Relaxed structures: RhCo2

A uniaxial stress strained RhCo2 along [010]. Positive strain is tensile. Indices refer to the conventional cell of the ordered crystal (C2/m). On the cubic axes of the simpler crystal in which Co and Rh aren't told apart, [010] is of the type <110>. The atoms and the rest of the lattice relaxed, so that the only stress is the imposed one.

RhCo2 (C2/m), spin-polarized, relaxed in PBEsol (VASP):
{"group": "C2/m", "cell": {"a": 13.051, "b": 2.568, "c": 4.364, "beta": 108.1}, "sites": [["Co", "4i", 0.089, 0, 0.7576], ["Co", "4i", 0.2488, 0.5, 0.7602], ["Rh", "4i", 0.0847, 0.5, 0.2593]]}

RhCo2 (C2/m), -1% uniaxial strain along [010], spin-polarized, relaxed in PBEsol (VASP):
{"group": "C2/m", "cell": {"a": 13.103, "b": 2.542, "c": 4.381, "beta": 108.46}, "sites": [["Co", "4i", 0.089, 0, 0.7578], ["Co", "4i", 0.2489, 0.5, 0.7599], ["Rh", "4i", 0.0847, 0.5, 0.2594]]}

RhCo2 (C2/m), -2% uniaxial strain along [010], spin-polarized, relaxed in PBEsol (VASP):
{"group": "C2/m", "cell": {"a": 13.156, "b": 2.516, "c": 4.399, "beta": 108.81}, "sites": [["Co", "4i", 0.0891, 0, 0.7582], ["Co", "4i", 0.2491, 0.5, 0.7597], ["Rh", "4i", 0.0847, 0.5, 0.2596]]}

RhCo2 (C2/m), -3% uniaxial strain along [010], spin-polarized, relaxed in PBEsol (VASP):
{"group": "C2/m", "cell": {"a": 13.215, "b": 2.491, "c": 4.419, "beta": 109.23}, "sites": [["Co", "4i", 0.089, 0, 0.7581], ["Co", "4i", 0.2492, 0.5, 0.7595], ["Rh", "4i", 0.0847, 0.5, 0.2595]]}

RhCo2 (C2/m), -3% uniaxial strain along [010], other dimensions held, spin-polarized, relaxed in PBEsol (VASP):
{"group": "C2/m", "cell": {"a": 13.051, "b": 2.491, "c": 4.364, "beta": 108.1}, "sites": [["Co", "4i", 0.0895, 0, 0.7596], ["Co", "4i", 0.249, 0.5, 0.7586], ["Rh", "4i", 0.0843, 0.5, 0.2603]]}
